Crystal record: MgHg2S3 (P3m1)

MgHg2S3 was derived from MgZn2S3 (P3m1; itself made from ZnS by substitution) by replacing Zn by Hg.

Method
We optimised the atoms and lattice with plane-wave PBEsol in VASP, keeping the symmetry. We then ran G0W0@PBE (ABINIT) on the result. For comparison we relaxed it with the machine-learned potential SevenNet-l3i5 and r2SCAN (GPAW).

Computing times, on virtual CPUs of a shared Intel Xeon server
Method | k-points | One run
PBEsol (VASP) | 8×8×3 | not given
r2SCAN (GPAW) | 8×8×3 | 5.1 min on 2 CPUs
HSE06@PBE (GPAW) | 4×4×2 | 86 s on 2 CPUs
G0W0@PBE (ABINIT) | 4×4×1 | not given
SevenNet-l3i5 | n/a | under 1 s on 1 CPU
One run is the wall time to compute the 6-atom cell from scratch, at fixed geometry with those k-points, plus any analysis of its bands, orbitals and charges, which differs between methods.

The G0W0@PBE gap is rough, as its k-mesh is coarse. Spin-orbit coupling is left out of the properties listed below, though the crystal holds Hg. The formation energy's elemental references include the S8 molecule.

Structure
Trigonal, P3m1 (No. 156), with a = 4.121 Å, c = 9.985 Å
Mg 1b (1/3, 2/3, 0.663)
S 1a (0, 0, 0.250), 1c (2/3, 1/3, 0.595), 1b (1/3, 2/3, 0.908)
Hg 1a (0, 0, 0.995), 1c (2/3, 1/3, 0.339)

Mg has 4 S at 2.45 to 2.47 Å; Hg has 4 S at 2.53 to 2.55 Å.

Properties
Property | PBEsol | G0W0@PBE | SevenNet-l3i5 | r2SCAN
Band gap (eV) | 0.21 | 0.77 | n/a | 0.67
Formation energy (eV/atom) | −0.581 | n/a | −0.547 | n/a
Volume per atom (Å³) | 24.48 | n/a | 25.76 | 25.08
Bulk modulus (GPa) | 59 | n/a | 48 | 58
Shear modulus (GPa) | 16 | n/a | 15 | 16
Debye temperature from elasticity (K) | 192 | n/a | 185 | 191
Highest TO phonon at Γ (cm⁻¹) | 341 | n/a | 325 | 347

The PBEsol gap is so narrow that the bands may be crossed or inverted. The hybrid HSE06@PBE in the program GPAW disagrees on the band gap, giving 1.19 eV.

Stability
At 0 K, PBEsol finds no imaginary vibration at the zone centre.